Magnetic moments of Co2Ti4Ge5 (Ibam)

The starting structure is that of Ti4Cr2Ge5 (Ibam), with Cr replaced by Co.

VASP relaxed the atoms and the lattice in PBE, with PBE PAW potentials (Ti_pv, Co, Ge_d), a 520 eV cutoff, Gaussian smearing of 0.1 eV and 5×5×5 k-points along the computed cell's own vectors. The spins are collinear and spin–orbit coupling is left out, so no moment has an orbital part. An atom's moment is the part within a sphere round it, so the atoms' moments needn't add up to the cell's.

Computing times, on virtual CPUs of a shared Intel Xeon server
Method | k-points | Work | Runs | Total CPU time
PBE (VASP) | 5×5×5 | 1 cell of 22 atoms, relaxed | 5 | 6.1 h
A total includes any relaxation, mostly from another method's geometry, and further runs for band edges, spin states, other properties or references, whose cells and meshes can differ.

A machine-learned potential finds that the relaxed structure, once disturbed, distorts and gains about 16 meV per atom or more. The PBE formation energy is against the pure elements, each relaxed by the same method, and has no fitted corrections. In a test on known compounds, such values lay typically 0.05 eV per atom from measured enthalpies, and over 0.18 in one case of ten. It doesn't show whether the crystal is stable against other compounds.

Net spin moment of the 22-atom cell: PBE gives 0.00 μB
Formation energy: PBE gives −0.490 eV/atom
Volume: PBE gives 14.72 Å³ per atom

In PBE the state given has no atom with a moment of 0.1 μB or more, and no gap or one of under 0.1 eV. Its spins started with sizes of 2.5 μB on Co. The crystal was first relaxed from a start with parallel spins, and two other patterns of signs were then tried at that geometry. Both ended with much the same moments as the first. An order that wasn't tried may lie lower. The relaxation kept the symmetry of the atoms and their starting spins. Any distortions of under 0.02 Å were then averaged out.

The crystal is orthorhombic (Ibam). Its 22-atom cell in JSON:
{"lattice_angstrom": [[0.0, 0.0, 5.1145], [7.7974, 0.0, 0.0], [-3.8987, 8.1205, 2.5572]], "species": ["Ti", "Ti", "Ti", "Ti", "Ti", "Ti", "Ti", "Ti", "Co", "Co", "Co", "Co", "Ge", "Ge", "Ge", "Ge", "Ge", "Ge", "Ge", "Ge", "Ge", "Ge"], "fractional": [[0.3581, 0.0463, 0.2838], [0.6419, 0.9537, 0.7162], [0.1419, 0.7625, 0.7162], [0.8581, 0.2375, 0.2838], [0.059, 0.2151, 0.882], [0.941, 0.7849, 0.118], [0.441, 0.3331, 0.118], [0.559, 0.6669, 0.882], [0.9545, 0.2955, 0.591], [0.5455, 0.7045, 0.409], [0.0455, 0.7045, 0.409], [0.4545, 0.2955, 0.591], [0.2138, 0.9955, 0.5723], [0.7862, 0.0045, 0.4277], [0.2862, 0.4232, 0.4277], [0.7138, 0.5768, 0.5723], [0.4134, 0.686, 0.1732], [0.5866, 0.314, 0.8268], [0.0866, 0.5127, 0.8268], [0.9134, 0.4873, 0.1732], [0.25, 0.0, 0.0], [0.75, 0.0, 0.0]]}

Spin moments in μB, in the same order of atoms:
PBE: 0.00 0.00 0.00 0.00 0.00 0.00 0.00 0.00 0.00 0.00 0.00 0.00 0.00 0.00 0.00 0.00 0.00 0.00 0.00 0.00 0.00 0.00